Relaxed structures: Zr8C3N4

One point defect at a time was put into Zr8C3N4: C vacancy (site 1 of 2); C-on-N antisite (site 2 of 3); N interstitial. The perfect cell has 30 atoms. Its lattice was held, and the atoms relaxed.

A neutral C vacancy (site 1 of 2) in Zr8C3N4 (C2/m), 30-atom cell, relaxed in r2SCAN:
{"group": "C2/m", "cell": {"a": 9.295, "b": 9.289, "c": 9.27, "beta": 90.06}, "sites": [["C", "2d", 0, 0.5, 0.5], ["C", "4e", 0.25, 0.25, 0], ["C", "4f", 0.25, 0.25, 0.5], ["N", "2b", 0, 0.5, 0], ["N", "2c", 0, 0, 0.5], ["N", "4i", 0.2495, 0.5, 0.2513], ["N", "8j", 0.0004, 0.2496, 0.2503], ["Zr", "4g", 0, 0.2556, 0], ["Zr", "4h", 0, 0.2507, 0.5], ["Zr", "4i", 0.0057, 0, 0.741], ["Zr", "4i", 0.0074, 0.5, 0.2538], ["Zr", "4i", 0.2417, 0.5, 0.0053], ["Zr", "4i", 0.2488, 0.5, 0.4935], ["Zr", "8j", 0.2496, 0.2442, 0.7519]]}

A neutral C vacancy (site 1 of 2) in Zr8C3N4 (C2/m), 30-atom cell, relaxed in PBEsol:
{"group": "C2/m", "cell": {"a": 9.219, "b": 9.214, "c": 9.2, "beta": 90.04}, "sites": [["C", "2d", 0, 0.5, 0.5], ["C", "4e", 0.25, 0.25, 0], ["C", "4f", 0.25, 0.25, 0.5], ["N", "2b", 0, 0.5, 0], ["N", "2c", 0, 0, 0.5], ["N", "4i", 0.2498, 0.5, 0.251], ["N", "8j", 0.0004, 0.2493, 0.2501], ["Zr", "4g", 0, 0.2561, 0], ["Zr", "4h", 0, 0.2504, 0.5], ["Zr", "4i", 0.0059, 0, 0.7407], ["Zr", "4i", 0.0076, 0.5, 0.2533], ["Zr", "4i", 0.2417, 0.5, 0.0055], ["Zr", "4i", 0.2489, 0.5, 0.4935], ["Zr", "8j", 0.2495, 0.2439, 0.7519]]}

A neutral C-on-N antisite (site 2 of 3) in Zr8C3N4 (C2/m), 30-atom cell, relaxed in r2SCAN:
{"group": "C2/m", "cell": {"a": 9.295, "b": 9.289, "c": 9.27, "beta": 90.06}, "sites": [["C", "2c", 0, 0, 0.5], ["C", "4i", 0.2495, 0.5, 0.7507], ["C", "8j", 0.0001, 0.2504, 0.2494], ["N", "2b", 0, 0.5, 0], ["N", "4e", 0.25, 0.25, 0], ["N", "4f", 0.25, 0.25, 0.5], ["N", "4i", 0.2498, 0.5, 0.2494], ["Zr", "4g", 0, 0.2566, 0], ["Zr", "4h", 0, 0.2441, 0.5], ["Zr", "4i", 0.0005, 0.5, 0.2432], ["Zr", "4i", 0.0006, 0, 0.7453], ["Zr", "4i", 0.2428, 0.5, 0.9994], ["Zr", "4i", 0.2434, 0, 0.4998], ["Zr", "8j", 0.2499, 0.2516, 0.7492]]}

A neutral C-on-N antisite (site 2 of 3) in Zr8C3N4 (C2/m), 30-atom cell, relaxed in PBEsol:
{"group": "C2/m", "cell": {"a": 9.219, "b": 9.214, "c": 9.2, "beta": 90.04}, "sites": [["C", "2c", 0, 0, 0.5], ["C", "4i", 0.2495, 0.5, 0.7506], ["C", "8j", 0.0001, 0.2503, 0.2495], ["N", "2b", 0, 0.5, 0], ["N", "4e", 0.25, 0.25, 0], ["N", "4f", 0.25, 0.25, 0.5], ["N", "4i", 0.25, 0, 0.7505], ["Zr", "4g", 0, 0.2568, 0], ["Zr", "4h", 0, 0.2444, 0.5], ["Zr", "4i", 0.0006, 0, 0.7453], ["Zr", "4i", 0.0006, 0.5, 0.243], ["Zr", "4i", 0.2426, 0.5, 0.9997], ["Zr", "4i", 0.2437, 0, 0.5], ["Zr", "8j", 0.2499, 0.2511, 0.7492]]}

A neutral N interstitial in Zr8C3N4 (C2/m), 30-atom cell, relaxed in r2SCAN:
{"group": "C2/m", "cell": {"a": 9.295, "b": 9.289, "c": 9.27, "beta": 90.06}, "sites": [["C", "4i", 0.2493, 0.5, 0.7504], ["C", "8j", 0.0002, 0.2512, 0.2502], ["N", "2a", 0, 0, 0], ["N", "2b", 0, 0.5, 0], ["N", "2c", 0, 0, 0.5], ["N", "4e", 0.25, 0.25, 0], ["N", "4f", 0.25, 0.25, 0.5], ["N", "4i", 0.25, 0, 0.7515], ["Zr", "4g", 0, 0.2479, 0], ["Zr", "4h", 0, 0.242, 0.5], ["Zr", "4i", 0.0004, 0.5, 0.2392], ["Zr", "4i", 0.0007, 0, 0.2474], ["Zr", "4i", 0.241, 0, 0.4995], ["Zr", "4i", 0.2486, 0, 0.0019], ["Zr", "8j", 0.2499, 0.2513, 0.7475]]}

A neutral N interstitial in Zr8C3N4 (C2/m), 30-atom cell, relaxed in PBEsol:
{"group": "C2/m", "cell": {"a": 9.219, "b": 9.214, "c": 9.2, "beta": 90.04}, "sites": [["C", "4i", 0.2491, 0.5, 0.7501], ["C", "8j", 0.0002, 0.2513, 0.2505], ["N", "2a", 0, 0, 0], ["N", "2b", 0, 0.5, 0], ["N", "2c", 0, 0, 0.5], ["N", "4e", 0.25, 0.25, 0], ["N", "4f", 0.25, 0.25, 0.5], ["N", "4i", 0.2497, 0.5, 0.2492], ["Zr", "4g", 0, 0.2477, 0], ["Zr", "4h", 0, 0.2416, 0.5], ["Zr", "4i", 0.0003, 0, 0.2472], ["Zr", "4i", 0.0005, 0.5, 0.2388], ["Zr", "4i", 0.2407, 0, 0.4998], ["Zr", "4i", 0.2485, 0, 0.0013], ["Zr", "8j", 0.2499, 0.2508, 0.7477]]}
